Relaxed structures: V12Ga3Sn

One point defect at a time was put into V12Ga3Sn: Ga vacancy (site 1 of 2); V-on-Ga antisite (site 2 of 2). The perfect cell has 32 atoms. Its lattice was held, and the atoms relaxed.

V12Ga3Sn (Pmmm), relaxed in r2SCAN:
{"group": "Pmmm", "cell": {"a": 4.821, "b": 4.828, "c": 9.515}, "sites": [["Ga", "1f", 0.5, 0.5, 0], ["Ga", "2q", 0, 0, 0.249], ["Sn", "1h", 0.5, 0.5, 0.5], ["V", "2i", 0.2634, 0, 0], ["V", "2j", 0.2359, 0, 0.5], ["V", "2r", 0, 0.5, 0.1189], ["V", "2r", 0, 0.5, 0.3644], ["V", "4v", 0.5, 0.2408, 0.2408]]}

V12Ga3Sn (Pmmm), relaxed in PBEsol:
{"group": "Pmmm", "cell": {"a": 4.792, "b": 4.797, "c": 9.444}, "sites": [["Ga", "1f", 0.5, 0.5, 0], ["Ga", "2q", 0, 0, 0.2486], ["Sn", "1h", 0.5, 0.5, 0.5], ["V", "2i", 0.2643, 0, 0], ["V", "2j", 0.2335, 0, 0.5], ["V", "2r", 0, 0.5, 0.1193], ["V", "2r", 0, 0.5, 0.3634], ["V", "4v", 0.5, 0.2374, 0.2411]]}

V12Ga3Sn (Pmmm), relaxed in r2SCAN+SOC:
{"group": "Pmmm", "cell": {"a": 4.812, "b": 4.823, "c": 9.538}, "sites": [["Ga", "1f", 0.5, 0.5, 0], ["Ga", "2q", 0, 0, 0.2488], ["Sn", "1h", 0.5, 0.5, 0.5], ["V", "2i", 0.2624, 0, 0], ["V", "2j", 0.2346, 0, 0.5], ["V", "2r", 0, 0.5, 0.1192], ["V", "2r", 0, 0.5, 0.3643], ["V", "4v", 0.5, 0.2423, 0.2406]]}

A neutral Ga vacancy (site 1 of 2) in V12Ga3Sn (Pmmm), 32-atom cell, relaxed in r2SCAN:
{"group": "Fmmm", "cell": {"a": 9.642, "b": 9.656, "c": 19.03}, "sites": [["Ga", "4a", 0, 0, 0], ["Ga", "16j", 0.25, 0.25, 0.124], ["Sn", "8i", 0, 0, 0.2543], ["V", "16l", 0.134, 0.25, 0.25], ["V", "16m", 0, 0.1297, 0.1226], ["V", "16m", 0, 0.1299, 0.3873], ["V", "16n", 0.2473, 0, 0.1811], ["V", "16n", 0.249, 0, 0.4427], ["V", "16o", 0.1157, 0.2489, 0.5]]}

A neutral Ga vacancy (site 1 of 2) in V12Ga3Sn (Pmmm), 32-atom cell, relaxed in PBEsol:
{"group": "Fmmm", "cell": {"a": 9.584, "b": 9.594, "c": 18.887}, "sites": [["Ga", "4a", 0, 0, 0], ["Ga", "16j", 0.25, 0.25, 0.1239], ["Sn", "8i", 0, 0, 0.2542], ["V", "16l", 0.1345, 0.25, 0.25], ["V", "16m", 0, 0.1301, 0.3871], ["V", "16m", 0, 0.1302, 0.1226], ["V", "16n", 0.2471, 0, 0.181], ["V", "16n", 0.2478, 0, 0.4424], ["V", "16o", 0.1153, 0.2474, 0.5]]}

A neutral Ga vacancy (site 1 of 2) in V12Ga3Sn (Pmmm), 32-atom cell, relaxed in r2SCAN+SOC:
{"group": "Fmmm", "cell": {"a": 9.625, "b": 9.645, "c": 19.076}, "sites": [["Ga", "4a", 0, 0, 0], ["Ga", "16j", 0.25, 0.25, 0.124], ["Sn", "8i", 0, 0, 0.2552], ["V", "16l", 0.1343, 0.25, 0.25], ["V", "16m", 0, 0.1279, 0.1231], ["V", "16m", 0, 0.1299, 0.3882], ["V", "16n", 0.2462, 0, 0.1811], ["V", "16n", 0.248, 0, 0.4423], ["V", "16o", 0.1159, 0.2491, 0.5]]}

A neutral V-on-Ga antisite (site 2 of 2) in V12Ga3Sn (Pmmm), 32-atom cell, relaxed in r2SCAN:
{"group": "Fmm2", "cell": {"a": 9.642, "b": 9.656, "c": 19.03}, "sites": [["Ga", "4a", 0, 0, 0.124], ["Ga", "4a", 0, 0, 0.3765], ["Ga", "4a", 0, 0, 0.625], ["Ga", "8b", 0.25, 0.25, 0], ["Sn", "8b", 0.25, 0.25, 0.25], ["V", "4a", 0, 0, 0.8745], ["V", "8c", 0, 0.2472, 0.9385], ["V", "8c", 0, 0.2486, 0.8182], ["V", "8c", 0, 0.2496, 0.1828], ["V", "8c", 0, 0.2499, 0.5601], ["V", "8d", 0.1168, 0, 0.2506], ["V", "8d", 0.1187, 0, 0.7508], ["V", "8d", 0.1267, 0, 0.9981], ["V", "8d", 0.1299, 0, 0.5008], ["V", "16e", 0.249, 0.121, 0.6209], ["V", "16e", 0.2497, 0.1203, 0.8792]]}

A neutral V-on-Ga antisite (site 2 of 2) in V12Ga3Sn (Pmmm), 32-atom cell, relaxed in PBEsol:
{"group": "Fmm2", "cell": {"a": 9.584, "b": 9.594, "c": 18.887}, "sites": [["Ga", "4a", 0, 0, 0.1241], ["Ga", "4a", 0, 0, 0.3764], ["Ga", "4a", 0, 0, 0.6247], ["Ga", "8b", 0.25, 0.25, 0], ["Sn", "8b", 0.25, 0.25, 0.2498], ["V", "4a", 0, 0, 0.8752], ["V", "8c", 0, 0.2472, 0.9386], ["V", "8c", 0, 0.2484, 0.8182], ["V", "8c", 0, 0.2497, 0.5606], ["V", "8c", 0, 0.2498, 0.6823], ["V", "8d", 0.1165, 0, 0.2505], ["V", "8d", 0.1182, 0, 0.751], ["V", "8d", 0.1266, 0, 0.9987], ["V", "8d", 0.1299, 0, 0.5005], ["V", "16e", 0.249, 0.1194, 0.6208], ["V", "16e", 0.2493, 0.12, 0.8789]]}

A neutral V-on-Ga antisite (site 2 of 2) in V12Ga3Sn (Pmmm), 32-atom cell, relaxed in r2SCAN+SOC:
{"group": "Fmm2", "cell": {"a": 9.625, "b": 9.645, "c": 19.076}, "sites": [["Ga", "4a", 0, 0, 0.1239], ["Ga", "4a", 0, 0, 0.3766], ["Ga", "4a", 0, 0, 0.625], ["Ga", "8b", 0.25, 0.25, 0.5], ["Sn", "8b", 0.25, 0.25, 0.25], ["V", "4a", 0, 0, 0.8745], ["V", "8c", 0, 0.2472, 0.9384], ["V", "8c", 0, 0.2485, 0.8183], ["V", "8c", 0, 0.2494, 0.5601], ["V", "8c", 0, 0.2495, 0.1828], ["V", "8d", 0.1162, 0, 0.2506], ["V", "8d", 0.1185, 0, 0.7508], ["V", "8d", 0.1263, 0, 0.9982], ["V", "8d", 0.1293, 0, 0.5008], ["V", "16e", 0.2496, 0.1206, 0.8791], ["V", "16e", 0.2496, 0.1214, 0.6208]]}
